Relaxed structures: Sn3Ge7Si6

In Sn3Ge7Si6, one Ge atom in 14 (site 2 of 7) was replaced by Al, P or Ga. All runs used one cell of 32 atoms, in which the atoms and the lattice relaxed.

Sn3Ge7Si6 (Cm), relaxed in HSE06:
{"group": "Cm", "cell": {"a": 26.722, "b": 4.064, "c": 7.051, "beta": 95.09}, "sites": [["Ge", "2a", 0.0291, 0, 0.3426], ["Ge", "2a", 0.121, 0, 0.373], ["Ge", "2a", 0.2517, 0, 0.7677], ["Ge", "2a", 0.2861, 0, 0.1005], ["Ge", "2a", 0.4062, 0.5, 0.9701], ["Ge", "2a", 0.4986, 0, 0.5016], ["Ge", "2a", 0.4989, 0.5, 0.9972], ["Si", "2a", 0.0271, 0.5, 0.8423], ["Si", "2a", 0.1152, 0.5, 0.872], ["Si", "2a", 0.254, 0.5, 0.2359], ["Si", "2a", 0.3776, 0, 0.1305], ["Si", "2a", 0.3816, 0.5, 0.6225], ["Si", "2a", 0.4078, 0, 0.4678], ["Sn", "2a", 0.1531, 0, 0.7261], ["Sn", "2a", 0.1565, 0.5, 0.2093], ["Sn", "2a", 0.2848, 0.5, 0.5908]]}

Sn3Ge7Si6 (started in Cm), relaxed in HISS:
32
Lattice="-0.0002 8.0813 0 -0.6194 -4.0406 6.9826 13.282 -2.0206 -0.0032" pbc="T T T"
Ge 0.027 0 0.016
Ge 0.027 4.041 0.016
Ge 2.47 0 0.207
Ge 2.47 4.041 0.207
Si 10.137 -0.001 0.891
Si 10.137 4.04 0.891
Si 12.463 0 1.098
Si 12.463 4.041 1.098
Ge 6.45 2.02 1.624
Ge 6.449 6.061 1.624
Sn 9.042 -2.021 1.913
Sn 9.042 2.019 1.913
Si 2.91 0 2.631
Si 2.91 4.041 2.631
Sn 5.463 0 2.854
Sn 5.463 4.04 2.854
Ge -0.276 -2.02 3.482
Ge -0.276 2.02 3.482
Si 2.116 -2.02 3.716
Si 2.116 2.02 3.716
Ge 9.68 -2.02 4.375
Ge 9.68 2.02 4.375
Ge 12.101 -2.02 4.587
Ge 12.101 2.02 4.587
Si 6.062 -4.04 5.334
Si 6.062 0 5.334
Sn 8.637 -4.041 5.515
Sn 8.637 0 5.515
Si 2.714 -2.02 6.074
Si 2.714 2.02 6.074
Ge 5.127 -2.02 6.284
Ge 5.127 2.021 6.284

Al substituting for Ge (site 2 of 7) in Sn3Ge7Si6 (Cm), 1 in 14, relaxed in r2SCAN:
32
Lattice="-0.0007 8.0639 -0.0017 -0.6345 -4.0334 7.034 13.4591 -2.017 -0.0162" pbc="T T T"
Ge 0.073 -0.001 0.018
Ge 0.042 4.032 0.016
Ge 2.524 0.003 0.211
Ge 2.504 4.029 0.208
Si 10.322 -0.002 0.884
Si 10.316 4.031 0.879
Si 12.652 -0.013 1.091
Si 12.643 4.043 1.084
Al 6.585 2.014 1.554
Ge 6.513 6.046 1.656
Sn 9.14 -2.017 1.905
Sn 9.173 2.015 1.904
Si 2.938 -0.009 2.659
Si 2.93 4.039 2.656
Sn 5.502 0.058 2.892
Sn 5.497 3.973 2.889
Ge -0.274 2.015 3.51
Ge -0.291 6.047 3.5
Si 2.106 -2.016 3.739
Si 2.133 2.014 3.747
Ge 9.815 -2.017 4.393
Ge 9.84 2.013 4.389
Ge 12.249 -2.018 4.612
Ge 12.264 2.014 4.623
Si 6.114 -4.021 5.372
Si 6.116 -0.014 5.371
Sn 8.719 -4.039 5.555
Sn 8.716 0.004 5.552
Si 2.736 -2.016 6.091
Si 2.752 2.013 6.117
Ge 5.141 -2.015 6.307
Ge 5.183 2.013 6.34

Al substituting for Ge (site 2 of 7) in Sn3Ge7Si6 (Cm), 1 in 14, relaxed in PBEsol:
32
Lattice="-0.0007 8.0438 -0.0015 -0.6328 -4.0231 7.0181 13.438 -2.0121 -0.015" pbc="T T T"
Ge 0.08 0 0.018
Ge 0.041 4.022 0.017
Ge 2.529 0.002 0.211
Ge 2.502 4.019 0.208
Si 10.313 -0.007 0.885
Si 10.306 4.026 0.879
Si 12.64 -0.015 1.092
Si 12.63 4.035 1.083
Al 6.586 2.009 1.532
Ge 6.491 6.031 1.663
Sn 9.113 -2.012 1.898
Sn 9.167 2.01 1.896
Si 2.936 -0.007 2.655
Si 2.928 4.026 2.651
Sn 5.497 0.074 2.888
Sn 5.492 3.947 2.884
Ge -0.274 2.01 3.504
Ge -0.29 6.032 3.491
Si 2.105 -2.011 3.728
Si 2.131 2.009 3.739
Ge 9.794 -2.012 4.383
Ge 9.82 2.01 4.381
Ge 12.228 -2.013 4.604
Ge 12.244 2.009 4.616
Si 6.103 -4.014 5.364
Si 6.107 -0.011 5.363
Sn 8.696 0.004 5.547
Sn 8.697 -4.028 5.551
Si 2.726 -2.01 6.073
Si 2.748 2.007 6.1
Ge 5.124 -2.01 6.28
Ge 5.172 2.007 6.329

Al substituting for Ge (site 2 of 7) in Sn3Ge7Si6 (Cm), 1 in 14, relaxed in HSE06:
32
Lattice="-0.0006 8.0572 -0.0016 -0.6363 -4.03 7.0393 13.4641 -2.0152 -0.0192" pbc="T T T"
Ge 0.072 -0.001 0.018
Ge 0.039 4.029 0.017
Ge 2.526 0.003 0.212
Ge 2.505 4.026 0.208
Si 10.322 -0.003 0.881
Si 10.316 4.029 0.876
Si 12.653 -0.013 1.089
Si 12.644 4.04 1.082
Al 6.596 2.013 1.549
Ge 6.519 6.041 1.654
Sn 9.144 -2.015 1.906
Sn 9.182 2.013 1.904
Si 2.941 -0.008 2.661
Si 2.933 4.034 2.658
Sn 5.501 0.06 2.899
Sn 5.497 3.968 2.896
Ge -0.275 2.013 3.511
Ge -0.291 6.042 3.5
Si 2.108 -2.014 3.74
Si 2.134 2.012 3.749
Ge 9.815 -2.015 4.395
Ge 9.84 2.012 4.39
Ge 12.253 -2.016 4.614
Ge 12.268 2.012 4.625
Si 6.12 -4.018 5.375
Si 6.122 -0.013 5.374
Sn 8.72 -4.035 5.559
Sn 8.717 0.004 5.556
Si 2.734 -2.014 6.093
Si 2.75 2.011 6.119
Ge 5.141 -2.013 6.307
Ge 5.183 2.011 6.341

Al substituting for Ge (site 2 of 7) in Sn3Ge7Si6 (Cm), 1 in 14, relaxed in HISS:
32
Lattice="-0.0005 8.0135 -0.0015 -0.6321 -4.008 6.9995 13.3868 -2.0041 -0.018" pbc="T T T"
Ge 0.072 0 0.016
Ge 0.038 4.007 0.014
Ge 2.508 0.003 0.21
Ge 2.487 4.004 0.206
Si 10.258 -0.002 0.876
Si 10.252 4.006 0.87
Si 12.581 -0.013 1.084
Si 12.572 4.018 1.077
Al 6.561 2.002 1.543
Ge 6.486 6.009 1.644
Sn 9.093 -2.004 1.896
Sn 9.135 2.003 1.903
Si 2.921 -0.008 2.643
Si 2.914 4.013 2.639
Sn 5.466 0.053 2.884
Sn 5.462 3.953 2.88
Ge -0.277 2.002 3.493
Ge -0.293 6.01 3.483
Si 2.092 -2.003 3.72
Si 2.119 2.001 3.729
Ge 9.761 -2.004 4.366
Ge 9.786 2.001 4.372
Ge 12.183 -2.004 4.588
Ge 12.198 2.002 4.6
Si 6.088 -3.998 5.344
Si 6.09 -0.012 5.344
Sn 8.675 -4.01 5.524
Sn 8.673 0.001 5.521
Si 2.72 -2.003 6.062
Si 2.736 2 6.089
Ge 5.116 -2.003 6.27
Ge 5.156 2.001 6.309

P substituting for Ge (site 2 of 7) in Sn3Ge7Si6 (Cm), 1 in 14, relaxed in r2SCAN:
32
Lattice="-0.0001 8.1128 0.0039 -0.6227 -4.053 7.0353 13.3012 -2.0285 -0.0088" pbc="T T T"
Ge -0.001 0.002 0.022
Ge 0.026 4.056 0.022
Ge 2.466 -0.001 0.201
Ge 2.482 4.056 0.203
Si 10.148 0.006 0.897
Si 10.154 4.052 0.898
Si 12.484 0.012 1.111
Si 12.49 4.044 1.112
P 6.443 2.029 1.623
Ge 6.471 6.085 1.607
Sn 9.07 -2.029 1.929
Sn 9.037 2.03 1.947
Si 2.885 0.017 2.643
Si 2.89 4.042 2.645
Sn 5.456 -0.005 2.881
Sn 5.459 4.062 2.885
Ge -0.281 2.031 3.505
Ge -0.255 6.086 3.505
Si 2.16 -2.028 3.747
Si 2.116 2.031 3.75
Ge 9.719 -2.029 4.404
Ge 9.698 2.033 4.422
Ge 12.148 -2.031 4.622
Ge 12.137 2.033 4.614
Si 6.075 -4.07 5.385
Si 6.075 0.021 5.387
Sn 8.655 -4.046 5.558
Sn 8.66 -0.006 5.558
Si 2.699 -2.028 6.115
Si 2.69 2.033 6.107
Ge 5.125 -2.026 6.315
Ge 5.105 2.033 6.319

P substituting for Ge (site 2 of 7) in Sn3Ge7Si6 (Cm), 1 in 14, relaxed in PBEsol:
32
Lattice="-0.0006 8.1013 0.0049 -0.6218 -4.0463 7.0178 13.2706 -2.0263 -0.0106" pbc="T T T"
Ge 13.262 -2.024 0.011
Ge 0.027 4.05 0.024
Ge 2.458 -0.001 0.2
Ge 2.481 4.051 0.203
Si 10.13 0.009 0.896
Si 10.136 4.043 0.899
Si 12.461 0.013 1.108
Si 12.469 4.036 1.111
P 6.423 2.027 1.618
Ge 6.457 6.076 1.595
Sn 9.051 -2.027 1.918
Sn 9.003 2.027 1.936
Si 2.875 0.018 2.637
Si 2.881 4.036 2.641
Sn 5.443 -0.007 2.873
Sn 5.447 4.057 2.878
Ge -0.246 -2.022 3.494
Ge -0.281 2.028 3.496
Si 2.166 -2.025 3.739
Si 2.113 2.028 3.741
Ge 9.694 -2.026 4.391
Ge 9.67 2.031 4.409
Ge 12.123 -2.029 4.609
Ge 12.109 2.031 4.598
Si 6.061 -4.064 5.375
Si 6.062 0.022 5.377
Sn 8.632 -4.039 5.547
Sn 8.639 -0.006 5.548
Si 2.689 -2.025 6.103
Si 2.676 2.032 6.089
Ge 5.11 -2.024 6.302
Ge 5.084 2.03 6.295

P substituting for Ge (site 2 of 7) in Sn3Ge7Si6 (Cm), 1 in 14, relaxed in HSE06:
32
Lattice="-0.0001 8.1093 0.003 -0.624 -4.052 7.0371 13.3012 -2.0275 -0.011" pbc="T T T"
Ge 13.297 -2.025 0.012
Ge 0.024 4.054 0.022
Ge 2.466 0 0.202
Ge 2.483 4.054 0.204
Si 10.141 0.007 0.895
Si 10.146 4.049 0.896
Si 12.479 0.013 1.109
Si 12.484 4.042 1.109
P 6.442 2.027 1.624
Ge 6.47 6.083 1.61
Sn 9.069 -2.028 1.926
Sn 9.028 2.029 1.942
Si 2.893 0.016 2.645
Si 2.898 4.04 2.647
Sn 5.459 -0.003 2.885
Sn 5.463 4.057 2.887
Ge -0.28 2.029 3.504
Ge -0.254 6.083 3.504
Si 2.164 -2.028 3.746
Si 2.119 2.029 3.749
Ge 9.714 -2.028 4.402
Ge 9.693 2.032 4.417
Ge 12.147 -2.03 4.62
Ge 12.135 2.032 4.612
Si 6.078 -4.069 5.383
Si 6.078 0.021 5.385
Sn 8.654 -4.046 5.558
Sn 8.658 -0.006 5.558
Si 2.701 -2.027 6.114
Si 2.69 2.032 6.106
Ge 5.128 -2.026 6.316
Ge 5.106 2.031 6.319

P substituting for Ge (site 2 of 7) in Sn3Ge7Si6 (Cm), 1 in 14, relaxed in HISS:
32
Lattice="0.0004 8.0613 0.0023 -0.6205 -4.0287 6.9953 13.2181 -2.0146 -0.011" pbc="T T T"
Ge -0.003 0.002 0.019
Ge 0.025 4.03 0.019
Ge 2.449 0 0.201
Ge 2.465 4.03 0.203
Si 10.073 0.008 0.889
Si 10.078 4.025 0.889
Si 12.402 0.014 1.102
Si 12.407 4.02 1.102
P 6.403 2.016 1.617
Ge 6.431 6.047 1.6
Sn 9.01 -2.015 1.915
Sn 8.969 2.018 1.932
Si 2.876 0.016 2.625
Si 2.882 4.016 2.627
Sn 5.427 -0.004 2.865
Sn 5.431 4.036 2.867
Ge -0.255 -2.014 3.483
Ge -0.279 2.017 3.485
Si 2.147 -2.016 3.724
Si 2.105 2.017 3.727
Ge 9.653 -2.017 4.373
Ge 9.631 2.019 4.39
Ge 12.069 -2.017 4.592
Ge 12.057 2.02 4.583
Si 6.041 -4.045 5.35
Si 6.041 0.019 5.351
Sn 8.602 -4.021 5.523
Sn 8.606 -0.007 5.521
Si 2.685 -2.016 6.084
Si 2.676 2.019 6.074
Ge 5.1 -2.014 6.283
Ge 5.079 2.019 6.284

Ga substituting for Ge (site 2 of 7) in Sn3Ge7Si6 (Cm), 1 in 14, relaxed in r2SCAN:
32
Lattice="-0.0006 8.066 -0.002 -0.6322 -4.0347 7.0236 13.4373 -2.0176 -0.0137" pbc="T T T"
Ge 0.062 0 0.018
Ge 0.042 4.033 0.017
Ge 2.515 0.003 0.211
Ge 2.503 4.03 0.209
Si 10.295 0.005 0.889
Si 10.29 4.025 0.884
Si 12.625 -0.009 1.093
Si 12.619 4.04 1.088
Ga 6.557 2.014 1.567
Ge 6.508 6.047 1.648
Sn 9.127 -2.018 1.904
Sn 9.115 2.016 1.898
Si 2.94 -0.007 2.654
Si 2.935 4.038 2.652
Sn 5.507 0.057 2.876
Sn 5.504 3.974 2.874
Ge -0.271 2.015 3.505
Ge -0.283 6.049 3.497
Si 2.115 -2.017 3.737
Si 2.134 2.014 3.741
Ge 9.8 -2.018 4.391
Ge 9.819 2.014 4.375
Ge 12.233 -2.019 4.607
Ge 12.243 2.014 4.613
Si 6.11 -4.024 5.364
Si 6.11 -0.013 5.362
Sn 8.707 -4.042 5.547
Sn 8.705 0.006 5.545
Si 2.742 -2.017 6.09
Si 2.747 2.014 6.109
Ge 5.152 -2.016 6.317
Ge 5.176 2.014 6.326

Ga substituting for Ge (site 2 of 7) in Sn3Ge7Si6 (Cm), 1 in 14, relaxed in PBEsol:
32
Lattice="-0.0006 8.047 -0.0017 -0.6309 -4.025 7.0084 13.4156 -2.0129 -0.0133" pbc="T T T"
Ge 0.067 0 0.018
Ge 0.042 4.024 0.018
Ge 2.518 0.003 0.212
Ge 2.502 4.02 0.209
Si 10.285 0.003 0.889
Si 10.28 4.018 0.885
Si 12.612 -0.01 1.094
Si 12.605 4.031 1.087
Ga 6.551 2.01 1.55
Ge 6.488 6.033 1.651
Sn 9.103 -2.013 1.895
Sn 9.101 2.011 1.889
Si 2.931 4.027 2.648
Si 2.938 -0.006 2.651
Sn 5.501 0.068 2.872
Sn 5.498 3.953 2.869
Ge -0.27 2.01 3.499
Ge -0.281 6.035 3.489
Si 2.115 -2.012 3.727
Si 2.133 2.01 3.733
Ge 9.779 -2.013 4.38
Ge 9.799 2.01 4.365
Ge 12.211 -2.014 4.599
Ge 12.222 2.01 4.605
Si 6.099 -4.016 5.355
Si 6.1 -0.011 5.353
Sn 8.686 -4.032 5.543
Sn 8.685 0.007 5.539
Si 2.733 -2.012 6.073
Si 2.742 2.008 6.092
Ge 5.137 -2.011 6.294
Ge 5.164 2.009 6.314

Ga substituting for Ge (site 2 of 7) in Sn3Ge7Si6 (Cm), 1 in 14, relaxed in HSE06:
32
Lattice="-0.0006 8.0593 -0.002 -0.6346 -4.0313 7.0318 13.4457 -2.0159 -0.0177" pbc="T T T"
Ge 0.062 0 0.019
Ge 0.039 4.03 0.018
Ge 2.518 0.003 0.212
Ge 2.503 4.026 0.209
Si 10.298 0.002 0.884
Si 10.294 4.024 0.88
Si 12.63 -0.01 1.091
Si 12.624 4.037 1.085
Ga 6.574 2.012 1.559
Ge 6.516 6.043 1.646
Sn 9.134 -2.016 1.905
Sn 9.134 2.014 1.899
Si 2.941 -0.006 2.658
Si 2.936 4.034 2.655
Sn 5.505 0.058 2.886
Sn 5.501 3.97 2.884
Ge -0.274 2.013 3.507
Ge -0.285 6.044 3.499
Si 2.115 -2.015 3.74
Si 2.134 2.013 3.745
Ge 9.802 -2.016 4.393
Ge 9.822 2.012 4.38
Ge 12.239 -2.017 4.61
Ge 12.25 2.013 4.617
Si 6.116 -4.022 5.368
Si 6.117 -0.012 5.366
Sn 8.71 -4.038 5.553
Sn 8.708 0.006 5.55
Si 2.739 -2.015 6.093
Si 2.746 2.012 6.113
Ge 5.15 -2.015 6.314
Ge 5.177 2.012 6.33

Ga substituting for Ge (site 2 of 7) in Sn3Ge7Si6 (Cm), 1 in 14, relaxed in HISS:
32
Lattice="-0.0005 8.0137 -0.0017 -0.6308 -4.0083 6.9913 13.3664 -2.0043 -0.0173" pbc="T T T"
Ge 0.061 0 0.016
Ge 0.039 4.007 0.015
Ge 2.5 0.003 0.21
Ge 2.486 4.003 0.207
Si 10.232 0.003 0.879
Si 10.228 4.001 0.874
Si 12.556 -0.009 1.085
Si 12.549 4.014 1.079
Ga 6.536 2 1.551
Ge 6.482 6.008 1.638
Sn 9.081 -2.005 1.897
Sn 9.08 2.002 1.893
Si 2.923 -0.006 2.639
Si 2.917 4.011 2.637
Sn 5.471 0.054 2.87
Sn 5.467 3.95 2.867
Ge -0.275 2.002 3.489
Ge -0.286 6.01 3.481
Si 2.1 -2.003 3.719
Si 2.119 2.001 3.724
Ge 9.746 -2.005 4.367
Ge 9.765 2.001 4.356
Ge 12.167 -2.005 4.584
Ge 12.177 2.002 4.59
Si 6.083 -4 5.337
Si 6.084 -0.01 5.336
Sn 8.664 -4.014 5.517
Sn 8.662 0.005 5.514
Si 2.725 -2.004 6.062
Si 2.731 2.001 6.082
Ge 5.125 -2.003 6.278
Ge 5.149 2.001 6.298
